Relaxed structures: NiSnSb

The amount of In in NiSnSb was varied, by putting it in place of one Sn atom in cells of 24 and 12 atoms. In each cell the atoms and the lattice relaxed.

NiSnSb (R-3m), relaxed in HISS:
{"group": "R-3m", "cell": {"a": 4.516, "c": 20.701}, "sites": [["Ni", "6c", 0, 0, 0.2488], ["Sb", "6c", 0, 0, 0.121], ["Sn", "6c", 0, 0, 0.3756]]}

NiSnSb (R-3m), relaxed in HSE06:
{"group": "R-3m", "cell": {"a": 4.544, "c": 20.773}, "sites": [["Ni", "6c", 0, 0, 0.2487], ["Sb", "6c", 0, 0, 0.121], ["Sn", "6c", 0, 0, 0.3757]]}

In substituting for Sn in NiSnSb (R-3m), 12.5% In, relaxed in r2SCAN:
{"group": "R3m", "cell": {"a": 9.019, "c": 21.165}, "sites": [["In", "3a", 0, 0, 0.1254], ["Ni", "3a", 0, 0, 0.2521], ["Ni", "3a", 0, 0, 0.7492], ["Ni", "9b", 0.1667, 0.3335, 0.584], ["Ni", "9b", 0.1686, 0.3372, 0.0822], ["Sb", "3a", 0, 0, 0.3785], ["Sb", "3a", 0, 0, 0.621], ["Sb", "9b", 0.0001, 0.5, 0.6218], ["Sb", "9b", 0.1682, 0.3364, 0.7124], ["Sn", "3a", 0, 0, 0.8748], ["Sn", "9b", 0.0031, 0.5016, 0.8742], ["Sn", "9b", 0.1667, 0.3333, 0.4585]]}

In substituting for Sn in NiSnSb (R-3m), 12.5% In, relaxed in PBEsol:
{"group": "R3m", "cell": {"a": 8.966, "c": 21.023}, "sites": [["In", "3a", 0, 0, 0.6252], ["Ni", "3a", 0, 0, 0.2491], ["Ni", "3a", 0, 0, 0.7522], ["Ni", "9b", 0.0001, 0.5001, 0.7509], ["Ni", "9b", 0.1683, 0.3367, 0.582], ["Sb", "3a", 0, 0, 0.1214], ["Sb", "3a", 0, 0, 0.8784], ["Sb", "9b", 0.0001, 0.5, 0.122], ["Sb", "9b", 0.1682, 0.3363, 0.2121], ["Sn", "3a", 0, 0, 0.375], ["Sn", "9b", 0.0031, 0.5016, 0.3743], ["Sn", "9b", 0.1667, 0.3334, 0.9584]]}

In substituting for Sn in NiSnSb (R-3m), 12.5% In, relaxed in HISS:
{"group": "R3m", "cell": {"a": 8.938, "c": 21.033}, "sites": [["In", "3a", 0, 0, 0.6252], ["Ni", "3a", 0, 0, 0.2494], ["Ni", "3a", 0, 0, 0.752], ["Ni", "9b", 0.1667, 0.3334, 0.0836], ["Ni", "9b", 0.1685, 0.3371, 0.5825], ["Sb", "3a", 0, 0, 0.1211], ["Sb", "3a", 0, 0, 0.8785], ["Sb", "9b", 0.1668, 0.3336, 0.4554], ["Sb", "9b", 0.168, 0.3361, 0.2121], ["Sn", "3a", 0, 0, 0.3749], ["Sn", "9b", 0.0033, 0.5016, 0.3742], ["Sn", "9b", 0.1667, 0.3334, 0.9585]]}

In substituting for Sn in NiSnSb (R-3m), 12.5% In, relaxed in HSE06:
{"group": "R3m", "cell": {"a": 9.004, "c": 21.057}, "sites": [["In", "3a", 0, 0, 0.125], ["Ni", "3a", 0, 0, 0.2522], ["Ni", "3a", 0, 0, 0.7493], ["Ni", "9b", 0.1667, 0.3333, 0.5839], ["Ni", "9b", 0.1684, 0.3369, 0.0822], ["Sb", "3a", 0, 0, 0.3786], ["Sb", "3a", 0, 0, 0.621], ["Sb", "9b", 0, 0.5, 0.6219], ["Sb", "9b", 0.168, 0.3359, 0.7122], ["Sn", "3a", 0, 0, 0.8751], ["Sn", "9b", 0.0001, 0.5, 0.1249], ["Sn", "9b", 0.0034, 0.5017, 0.8744]]}

In substituting for Sn in NiSnSb (R-3m), 25% In, relaxed in r2SCAN:
12
Lattice="-2.2332 3.8681 0 2.2332 3.8681 0 0 -2.5787 -14.3254" pbc="T T T"
Sn 0 0 -13.467
Ni 0 2.579 -12.548
Sb 0 5.157 -11.704
Sb 0 2.579 -9.763
Ni 0 5.157 -8.967
Sn 0 0 -7.968
In 0 5.157 -6.279
Ni 0 0 -5.311
Sb 0 2.579 -4.587
Sb 0 0 -2.64
Ni 0 2.579 -1.824
Sn 0 5.157 -0.896

In substituting for Sn in NiSnSb (R-3m), 25% In, relaxed in PBEsol:
12
Lattice="-2.2237 3.8515 0 2.2237 3.8515 0 0 -2.5677 -14.1882" pbc="T T T"
Sn 0 0 -13.331
Ni 0 2.568 -12.411
Sb 0 5.135 -11.587
Sb 0 2.568 -9.678
Ni 0 5.135 -8.891
Sn 0 0 -7.9
In 0 5.135 -6.217
Ni 0 0 -5.26
Sb 0 2.568 -4.537
Sb 0 0 -2.615
Ni 0 2.568 -1.813
Sn 0 5.135 -0.888

In substituting for Sn in NiSnSb (R-3m), 25% In, relaxed in HISS:
12
Lattice="-2.2105 3.8287 0 2.2105 3.8287 0 0 -2.5525 -14.2632" pbc="T T T"
Sn 0 0 -13.412
Ni 0 2.552 -12.509
Sb 0 5.105 -11.655
Sb 0 2.552 -9.717
Ni 0 5.105 -8.916
Sn 0 0 -7.931
In 0 5.105 -6.245
Ni 0 0 -5.29
Sb 0 2.552 -4.562
Sb 0 0 -2.634
Ni 0 2.552 -1.81
Sn 0 5.105 -0.897

In substituting for Sn in NiSnSb (R-3m), 25% In, relaxed in HSE06:
12
Lattice="-2.2292 3.8611 0 2.2292 3.8611 0 0 -2.5741 -14.253" pbc="T T T"
Sn 0 0 -13.395
Ni 0 2.574 -12.484
Sb 0 5.148 -11.647
Sb 0 2.574 -9.715
Ni 0 5.148 -8.922
Sn 0 0 -7.935
In 0 5.148 -6.239
Ni 0 0 -5.283
Sb 0 2.574 -4.558
Sb 0 0 -2.627
Ni 0 2.574 -1.816
Sn 0 5.148 -0.897
